Relaxed structures: Li2CaBr4

In Li2CaBr4, one Br atom in 20 (3-fold site) was replaced by S, Cl or Te. All runs used one cell of 35 atoms, in which the atoms and the lattice relaxed.

Li2CaBr4 (started in C2/m), relaxed in r2SCAN+D3(BJ)-ATM:
{"group": "P-1", "cell": {"a": 4.269, "b": 6.973, "c": 7.102, "alpha": 104.14, "beta": 107.48, "gamma": 90.0}, "sites": [["Br", "2i", 0.1298, 0.4035, 0.2596], ["Br", "2i", 0.3765, 0.09, 0.7529], ["Ca", "1a", 0, 0, 0], ["Li", "2i", 0.3198, 0.4004, 0.6396]]}

S substituting for Br (3-fold site) in Li2CaBr4 (C2/m), 1 in 20, spin-polarized, relaxed in HSE06:
35
Lattice="6.94 6.4539 0.0168 5.2213 -6.4546 6.8967 1.7207 -8.6067 -6.8812" pbc="T T T"
Br 6.878 -4.299 -6.109
Br 2.925 -8.616 -4.2
Br 2.93 -4.308 -4.202
Li 5.504 -8.613 -4.1
Li 5.517 -4.298 -4.021
Li 3.106 -2.154 -2.863
Li 3.158 -6.461 -2.848
Li 10.087 -4.309 -2.817
Br 5.728 -10.762 -2.681
Br 5.732 -6.463 -2.692
Br 5.688 -2.122 -2.66
Br 8.755 0.003 -0.753
Br 8.728 -8.607 -0.727
Br 8.72 -4.308 -0.741
Br 1.806 -2.136 -0.741
Ca 6.942 -10.763 0.003
Ca 6.922 -6.456 -0.004
Ca 6.938 -2.137 0.003
Ca 6.945 2.143 0.013
Br 5.155 -8.62 0.776
Br 12.094 -6.455 0.781
Br 5.15 -4.303 0.756
S 5.374 0.003 0.97
Br 8.124 -6.449 2.693
Br 8.133 -2.129 2.708
Br 8.141 2.135 2.712
Li 10.709 -6.449 2.848
Li 3.793 -4.301 2.839
Li 10.723 -2.159 2.87
Li 8.321 -4.295 4.036
Li 8.382 0.005 4.083
Br 10.904 -4.32 4.245
Br 10.963 -0.003 4.214
Br 7.026 -4.317 6.161
Ca 12.153 -0.003 6.911

S substituting for Br (3-fold site) in Li2CaBr4 (C2/m), 1 in 20, spin-polarized, relaxed in PBEsol (doubtful: it relaxed to a cell whose proportions differ from the given one's by over 8%):
35
Lattice="6.7603 6.365 -0.058 5.007 -6.3608 6.7135 1.7483 -8.4857 -6.7759" pbc="T T T"
Br 6.712 -4.23 -6.201
Li 5.366 -8.503 -4.167
Br 2.796 -8.506 -4.074
Br 2.807 -4.249 -4.087
Li 5.387 -4.237 -4.096
Br 5.684 -10.627 -2.759
Li 3.137 -6.376 -2.754
Br 5.693 -6.375 -2.776
Li 9.876 -4.261 -2.785
Li 3.076 -2.119 -2.765
Br 5.645 -2.079 -2.758
Br 8.575 -8.48 -0.673
Br 8.561 -4.248 -0.686
Br 8.606 0.004 -0.712
Br 1.869 -2.094 -0.599
Ca 6.774 -10.617 -0.077
Ca 6.731 -6.365 -0.083
Ca 6.744 -2.097 -0.09
Ca 6.77 2.119 -0.079
Ca 0.01 -0.004 0.002
Br 11.715 -6.362 0.503
Br 4.95 -8.511 0.574
Br 4.942 -4.239 0.556
S 5.199 0.018 0.819
Br 7.777 -6.349 2.621
Li 10.349 -6.341 2.576
Br 7.782 -2.07 2.628
Li 10.367 -2.114 2.602
Br 7.802 2.095 2.634
Li 3.624 -4.249 2.652
Li 8.058 -4.216 3.943
Br 10.633 -4.244 3.973
Li 8.153 0.012 4.014
Br 10.719 -0.002 3.954
Br 6.88 -4.266 6.124

S substituting for Br (3-fold site) in Li2CaBr4 (C2/m), 1 in 20, spin-polarized, relaxed in r2SCAN:
35
Lattice="6.8343 6.4197 -0.0153 5.1082 -6.4184 6.8495 1.7251 -8.5598 -6.8668" pbc="T T T"
Br 6.754 -4.272 -6.189
Br 2.829 -8.572 -4.16
Br 2.843 -4.286 -4.167
Li 5.412 -8.569 -4.146
Li 5.441 -4.276 -4.07
Li 3.132 -6.428 -2.817
Li 9.954 -4.291 -2.817
Li 3.081 -2.14 -2.832
Br 5.707 -10.706 -2.727
Br 5.71 -6.431 -2.739
Br 5.669 -2.108 -2.716
Br 8.648 -8.558 -0.696
Br 8.638 -4.286 -0.711
Br 1.85 -2.116 -0.67
Br 8.676 0.003 -0.722
Ca 6.843 -10.707 -0.03
Ca 6.813 -6.422 -0.036
Ca 6.826 -2.123 -0.036
Ca 6.841 2.136 -0.027
Ca 6.832 6.417 -0.016
Br 11.858 -6.417 0.65
Br 5.024 -8.578 0.68
Br 5.02 -4.28 0.664
S 5.234 0.01 0.878
Br 7.927 -6.411 2.676
Li 10.517 -6.408 2.747
Br 7.933 -2.108 2.688
Br 7.944 2.121 2.691
Li 3.709 -4.279 2.774
Li 10.531 -2.142 2.769
Li 8.177 -4.265 4.017
Br 10.771 -4.29 4.145
Li 8.247 0.007 4.07
Br 10.834 -0.002 4.121
Br 6.959 -4.3 6.186

S substituting for Br (3-fold site) in Li2CaBr4 (C2/m), 1 in 20, spin-polarized, relaxed in r2SCAN+D3(BJ)-ATM:
35
Lattice="6.7445 6.386 -0.0409 5.0139 -6.3831 6.7473 1.7263 -8.513 -6.7897" pbc="T T T"
Br 6.655 -4.244 -6.192
Li 5.314 -8.524 -4.157
Br 2.747 -8.527 -4.067
Br 2.774 -4.264 -4.082
Li 5.364 -4.256 -4.075
Br 5.683 -10.646 -2.76
Li 3.114 -6.394 -2.755
Br 5.681 -6.401 -2.771
Li 9.851 -4.269 -2.78
Li 3.067 -2.126 -2.775
Br 5.644 -2.095 -2.753
Br 8.578 -8.509 -0.664
Br 8.557 -4.259 -0.678
Br 8.597 0.002 -0.686
Br 1.88 -2.097 -0.605
Ca 6.764 -10.651 -0.059
Ca 6.722 -6.388 -0.063
Ca 6.724 -2.108 -0.063
Ca 6.753 2.13 -0.056
Ca 0.003 -0.002 0.001
Br 11.667 -6.378 0.539
Br 4.923 -8.538 0.598
Br 4.913 -4.259 0.586
S 5.111 0.019 0.793
Li 10.347 -6.37 2.632
Br 7.767 -6.373 2.655
Li 3.628 -4.256 2.692
Br 7.772 -2.094 2.666
Li 10.358 -2.127 2.654
Br 7.787 2.111 2.67
Br 10.657 -4.262 4.006
Li 8.073 -4.238 3.971
Li 8.144 0.009 4.023
Br 10.719 -0.002 3.988
Br 6.902 -4.286 6.15

Cl substituting for Br (3-fold site) in Li2CaBr4 (C2/m), 1 in 20, relaxed in HSE06:
35
Lattice="6.9558 6.447 0.0473 5.2609 -6.4463 6.9077 1.6933 -8.5951 -6.8599" pbc="T T T"
Br 6.855 -4.307 -6.033
Br 2.983 -8.601 -4.221
Br 2.925 -4.308 -4.182
Li 5.596 -8.596 -4.109
Li 5.5 -4.284 -3.949
Li 3.155 -6.468 -2.844
Li 10.123 -4.271 -2.773
Li 3.099 -2.152 -2.843
Br 5.752 -10.725 -2.66
Br 5.737 -6.466 -2.663
Br 5.676 -2.123 -2.603
Br 1.748 -2.18 -0.757
Br 8.74 -8.586 -0.698
Br 8.699 -4.257 -0.727
Br 8.72 -0.001 -0.727
Ca 6.959 -10.744 0.039
Ca 6.946 -6.433 0.027
Ca 6.943 6.432 0.047
Ca 6.913 -2.107 0.075
Ca 6.919 2.111 0.086
Br 5.178 -8.597 0.806
Br 5.155 -4.288 0.797
Br 12.128 -6.444 0.852
Cl 5.346 0.003 0.898
Br 8.167 -6.443 2.714
Br 8.187 -2.146 2.735
Br 8.192 2.159 2.749
Li 10.745 -6.442 2.921
Li 3.811 -4.297 2.886
Li 10.768 -2.166 2.935
Li 8.379 -4.301 4.067
Li 8.408 0.003 4.084
Br 10.949 -4.315 4.306
Br 10.985 -0.006 4.272
Br 7.041 -4.314 6.156

Cl substituting for Br (3-fold site) in Li2CaBr4 (C2/m), 1 in 20, relaxed in PBEsol (doubtful: it relaxed to a cell whose proportions differ from the given one's by over 8%):
35
Lattice="6.7505 6.3598 -0.0106 5.0468 -6.3566 6.7696 1.6976 -8.4764 -6.7792" pbc="T T T"
Br 6.626 -4.244 -6.132
Li 5.425 -8.476 -4.167
Br 2.825 -8.483 -4.12
Br 2.786 -4.247 -4.095
Li 5.361 -4.224 -4.005
Li 3.087 -6.375 -2.76
Li 3.036 -2.119 -2.764
Br 5.684 -10.572 -2.724
Br 5.663 -6.379 -2.727
Li 9.855 -4.214 -2.744
Br 5.614 -2.091 -2.674
Br 8.517 -4.197 -0.659
Br 8.543 0 -0.658
Br 8.562 -8.466 -0.639
Br 1.787 -2.144 -0.628
Ca 6.761 -10.597 -0.024
Ca 6.738 -6.346 -0.033
Ca 6.699 -2.077 0.016
Ca 6.714 2.086 0.026
Ca 6.738 6.346 -0.011
Br 4.946 -8.482 0.625
Br 11.687 -6.346 0.605
Br 4.92 -4.233 0.62
Cl 5.107 0.008 0.727
Br 7.818 -6.352 2.66
Li 10.395 -6.349 2.718
Br 7.842 -2.115 2.682
Li 10.418 -2.136 2.735
Br 7.848 2.134 2.698
Li 3.668 -4.236 2.751
Li 8.105 -4.24 4.009
Li 8.134 0.005 4.021
Br 10.677 -4.254 4.101
Br 10.71 -0.007 4.068
Br 6.869 -4.262 6.147

Cl substituting for Br (3-fold site) in Li2CaBr4 (C2/m), 1 in 20, relaxed in r2SCAN:
35
Lattice="6.8345 6.4144 0.0061 5.1273 -6.4121 6.8413 1.7027 -8.5499 -6.8343" pbc="T T T"
Br 6.707 -4.282 -6.134
Br 2.864 -8.556 -4.157
Li 5.484 -8.55 -4.176
Br 2.825 -4.283 -4.131
Li 5.413 -4.261 -4.012
Li 3.125 -6.43 -2.791
Li 9.976 -4.252 -2.762
Li 3.075 -2.137 -2.795
Br 5.736 -10.667 -2.726
Br 5.717 -6.433 -2.729
Br 5.666 -2.109 -2.674
Br 8.656 -8.54 -0.658
Br 8.613 -4.236 -0.679
Br 1.797 -2.162 -0.664
Br 8.637 0 -0.676
Ca 6.844 -10.688 -0.006
Ca 6.822 -6.401 -0.016
Ca 6.785 -2.096 0.032
Ca 6.799 2.104 0.043
Ca 6.823 6.401 0.007
Br 5.02 -8.555 0.679
Br 11.847 -6.404 0.677
Br 4.995 -4.269 0.673
Cl 5.178 0.007 0.768
Br 7.936 -6.407 2.695
Br 7.957 -2.133 2.718
Br 7.964 2.149 2.733
Li 10.527 -6.405 2.785
Li 3.715 -4.275 2.799
Li 10.549 -2.154 2.801
Li 8.223 -4.277 4.048
Li 8.252 0.004 4.062
Br 10.84 -0.007 4.14
Br 10.807 -4.291 4.172
Br 6.958 -4.297 6.181

Cl substituting for Br (3-fold site) in Li2CaBr4 (C2/m), 1 in 20, relaxed in r2SCAN+D3(BJ)-ATM:
35
Lattice="6.7434 6.3818 -0.0229 5.0296 -6.3788 6.7362 1.7082 -8.506 -6.7585" pbc="T T T"
Br 6.609 -4.257 -6.144
Li 5.396 -8.506 -4.193
Br 2.787 -8.512 -4.067
Br 2.76 -4.26 -4.048
Li 5.342 -4.241 -4.024
Br 5.71 -10.611 -2.762
Br 5.688 -6.403 -2.765
Li 3.106 -6.395 -2.73
Li 9.868 -4.231 -2.729
Li 3.062 -2.123 -2.734
Br 5.648 -2.098 -2.713
Br 8.581 -8.496 -0.631
Br 8.534 -4.213 -0.648
Br 1.822 -2.146 -0.598
Br 8.559 -0.001 -0.643
Ca 6.759 -10.635 -0.039
Ca 6.731 -6.37 -0.047
Ca 6.687 -2.084 0.003
Ca 6.708 2.095 0.013
Ca 6.735 6.369 -0.022
Br 4.917 -8.515 0.59
Br 11.652 -6.367 0.556
Br 4.89 -4.251 0.588
Cl 5.056 0.01 0.673
Br 7.778 -6.373 2.671
Li 10.361 -6.37 2.665
Li 3.638 -4.252 2.713
Br 7.797 -2.122 2.695
Li 10.381 -2.142 2.68
Br 7.804 2.137 2.71
Li 8.113 -4.256 4.002
Br 10.692 -4.266 4.03
Li 8.142 0.003 4.014
Br 10.723 -0.007 4
Br 6.887 -4.28 6.141

Te substituting for Br (3-fold site) in Li2CaBr4 (C2/m), 1 in 20, spin-polarized, relaxed in HSE06:
35
Lattice="7.034 6.5018 -0.0116 5.2671 -6.5074 6.9044 1.7721 -8.67 -6.9096" pbc="T T T"
Br 7.08 -4.302 -6.152
Br 3.037 -4.32 -4.257
Br 2.879 -8.675 -4.152
Li 5.639 -4.365 -4.094
Li 5.38 -8.678 -3.812
Li 3.16 -6.46 -2.878
Li 10.166 -4.407 -2.915
Li 3.232 -2.166 -2.902
Br 5.817 -2.189 -2.724
Br 5.7 -10.888 -2.619
Br 5.727 -6.469 -2.623
Br 8.782 -8.691 -0.855
Br 8.856 -4.43 -0.805
Br 1.849 -2.076 -0.813
Br 8.848 0.01 -0.819
Ca 7.122 -2.238 -0.085
Ca 7.117 2.244 -0.102
Ca 7.053 -15.146 -0.005
Ca 7.035 -10.847 -0.008
Ca 7.036 -6.535 0.011
Br 5.278 -8.689 0.813
Br 12.318 -6.504 0.795
Br 5.328 -4.359 0.821
Te 5.192 0.004 0.917
Br 8.299 -2.156 2.641
Br 8.289 2.13 2.612
Br 8.317 -6.509 2.672
Li 3.856 -4.331 2.843
Li 10.88 -2.147 2.849
Li 10.904 -6.511 2.854
Li 8.457 -4.319 3.999
Li 8.476 -0.005 4.019
Br 11.062 -4.325 4.181
Br 11.061 0.01 4.213
Br 7.053 -4.326 6.089

Te substituting for Br (3-fold site) in Li2CaBr4 (C2/m), 1 in 20, spin-polarized, relaxed in PBEsol (doubtful: it relaxed to a cell whose proportions differ from the given one's by over 8%):
35
Lattice="6.7823 6.4028 -0.0991 5.0106 -6.4283 6.7288 1.8045 -8.5477 -6.8075" pbc="T T T"
Ca 1.839 -8.512 -6.801
Br 6.838 -4.244 -6.293
Li 5.464 -4.316 -4.203
Br 2.873 -4.266 -4.127
Br 2.737 -8.561 -4.027
Li 5.243 -8.574 -3.877
Li 9.861 -4.367 -2.897
Li 3.127 -6.382 -2.763
Br 5.75 -2.169 -2.836
Li 3.189 -2.14 -2.789
Br 5.647 -10.763 -2.717
Br 5.69 -6.383 -2.729
Br 8.596 -8.58 -0.769
Br 8.64 0.001 -0.753
Br 8.662 -4.377 -0.733
Br 1.922 -2.034 -0.644
Ca 6.874 -2.215 -0.173
Ca 6.871 2.209 -0.208
Ca 6.802 -10.707 -0.079
Ca 6.802 -6.45 -0.063
Br 11.81 -6.445 0.498
Br 5.001 -8.577 0.578
Br 5.04 -4.306 0.582
Te 4.92 0.003 0.708
Br 7.831 2.069 2.534
Br 7.891 -6.428 2.625
Li 10.468 -6.437 2.588
Li 3.648 -4.289 2.642
Br 7.858 -2.132 2.573
Li 10.432 -2.111 2.564
Li 8.154 -4.26 3.929
Br 10.744 -4.263 3.876
Br 10.732 0.001 3.936
Li 8.153 -0.02 3.95
Br 6.85 -4.268 6.066

Te substituting for Br (3-fold site) in Li2CaBr4 (C2/m), 1 in 20, spin-polarized, relaxed in r2SCAN:
35
Lattice="6.8874 6.468 -0.0574 5.1165 -6.4781 6.849 1.7814 -8.6264 -6.8955" pbc="T T T"
Br 6.906 -4.277 -6.279
Br 2.921 -4.304 -4.208
Li 5.535 -4.349 -4.178
Br 2.778 -8.633 -4.11
Li 5.292 -8.64 -3.868
Li 9.981 -4.387 -2.916
Li 3.201 -2.161 -2.858
Li 3.131 -6.435 -2.83
Br 5.788 -2.186 -2.802
Br 5.676 -10.841 -2.689
Br 5.712 -6.438 -2.696
Br 8.684 -8.651 -0.8
Br 8.755 -4.408 -0.758
Br 8.742 0.007 -0.774
Br 1.889 -2.065 -0.729
Ca 6.969 2.232 -0.155
Ca 6.975 -2.229 -0.13
Ca 6.918 -15.071 -0.044
Ca 6.889 -10.795 -0.045
Ca 6.896 -6.503 -0.027
Br 11.992 -6.483 0.625
Br 5.092 -8.645 0.678
Br 5.139 -4.34 0.683
Te 5.008 0.005 0.795
Br 8.03 -2.145 2.625
Br 8.012 2.116 2.592
Br 8.051 -6.48 2.667
Li 10.648 -6.486 2.726
Li 10.622 -2.129 2.713
Li 3.739 -4.313 2.751
Li 8.277 -4.295 3.987
Br 10.891 -4.299 4.035
Li 8.284 -0.005 4.007
Br 10.882 0.012 4.083
Br 6.942 -4.303 6.118

Te substituting for Br (3-fold site) in Li2CaBr4 (C2/m), 1 in 20, spin-polarized, relaxed in r2SCAN+D3(BJ)-ATM:
35
Lattice="6.7878 6.4343 -0.0858 5.0169 -6.4476 6.7441 1.7849 -8.582 -6.8153" pbc="T T T"
Br 6.794 -4.256 -6.291
Li 5.448 -4.328 -4.194
Br 2.847 -4.287 -4.116
Br 2.722 -8.59 -4.025
Li 5.229 -8.599 -3.863
Li 9.87 -4.367 -2.882
Li 3.127 -6.407 -2.764
Li 3.187 -2.153 -2.798
Br 5.755 -2.178 -2.84
Br 5.657 -10.794 -2.725
Br 5.698 -6.403 -2.733
Br 8.607 -8.608 -0.754
Br 8.677 -4.385 -0.719
Br 1.907 -2.056 -0.67
Br 8.66 0.005 -0.738
Ca 6.877 -2.219 -0.159
Ca 6.871 2.22 -0.19
Ca 6.826 -14.996 -0.068
Ca 6.788 -10.742 -0.067
Ca 6.799 -6.469 -0.05
Br 11.779 -6.458 0.514
Br 4.973 -8.6 0.585
Br 5.018 -4.316 0.589
Te 4.9 0.006 0.714
Li 10.459 -6.456 2.612
Br 7.851 -2.135 2.608
Li 10.431 -2.116 2.592
Br 7.833 2.101 2.57
Br 7.875 -6.446 2.656
Li 3.648 -4.298 2.658
Li 8.167 -4.269 3.946
Br 10.765 -4.276 3.885
Br 10.754 0.01 3.941
Li 8.168 -0.006 3.966
Br 6.858 -4.279 6.073
